Relaxed structures: GaAs

Superlattices of GaAs and AlAs were built with (0001) interfaces. Each has n planes of Ga and then n of Al, and n was varied. Each stands free: its atoms and lattice relaxed, so the two kinds of layer share one in-plane lattice. The two pure crystals are given unstrained, in the same structure.

AlGaAs2 (P3m1), 1 + 1 superlattice, relaxed in PBEsol (VASP) (doubtful):
{"group": "P3m1", "cell": {"a": 4.0, "c": 6.585}, "sites": [["Al", "1b", "1/3", "2/3", 0.9989], ["As", "1b", "1/3", "2/3", 0.3741], ["As", "1c", "2/3", "1/3", 0.8742], ["Ga", "1c", "2/3", "1/3", 0.5007]]}

AlGaAs2 (P3m1), 2 + 2 superlattice, relaxed in PBEsol (VASP) (doubtful):
{"group": "P3m1", "cell": {"a": 4.0, "c": 13.165}, "sites": [["Al", "1b", "1/3", "2/3", 0.9995], ["Al", "1c", "2/3", "1/3", 0.2498], ["As", "1b", "1/3", "2/3", 0.1868], ["As", "1b", "1/3", "2/3", 0.6873], ["As", "1c", "2/3", "1/3", 0.4373], ["As", "1c", "2/3", "1/3", 0.9368], ["Ga", "1b", "1/3", "2/3", 0.5005], ["Ga", "1c", "2/3", "1/3", 0.75]]}

AlGaAs2 (P3m1), 3 + 3 superlattice, relaxed in PBEsol (VASP) (doubtful):
{"group": "P3m1", "cell": {"a": 3.999, "c": 19.751}, "sites": [["Al", "1b", "1/3", "2/3", 0.3333], ["Al", "1b", "1/3", "2/3", 0.9995], ["Al", "1c", "2/3", "1/3", 0.1665], ["As", "1b", "1/3", "2/3", 0.1244], ["As", "1b", "1/3", "2/3", 0.4583], ["As", "1b", "1/3", "2/3", 0.7914], ["As", "1c", "2/3", "1/3", 0.2914], ["As", "1c", "2/3", "1/3", 0.625], ["As", "1c", "2/3", "1/3", 0.9578], ["Ga", "1b", "1/3", "2/3", 0.6667], ["Ga", "1c", "2/3", "1/3", 0.5004], ["Ga", "1c", "2/3", "1/3", 0.8332]]}

AlGaAs2 (P3m1), 4 + 4 superlattice, relaxed in PBEsol (VASP) (doubtful):
{"group": "P3m1", "cell": {"a": 4.0, "c": 26.33}, "sites": [["Al", "1b", "1/3", "2/3", 0.25], ["Al", "1b", "1/3", "2/3", 0.9995], ["Al", "1c", "2/3", "1/3", 0.1248], ["Al", "1c", "2/3", "1/3", 0.3751], ["As", "1b", "1/3", "2/3", 0.0932], ["As", "1b", "1/3", "2/3", 0.3436], ["As", "1b", "1/3", "2/3", 0.5939], ["As", "1b", "1/3", "2/3", 0.8434], ["As", "1c", "2/3", "1/3", 0.2184], ["As", "1c", "2/3", "1/3", 0.4689], ["As", "1c", "2/3", "1/3", 0.7186], ["As", "1c", "2/3", "1/3", 0.9682], ["Ga", "1b", "1/3", "2/3", 0.5004], ["Ga", "1b", "1/3", "2/3", 0.7499], ["Ga", "1c", "2/3", "1/3", 0.6251], ["Ga", "1c", "2/3", "1/3", 0.8748]]}
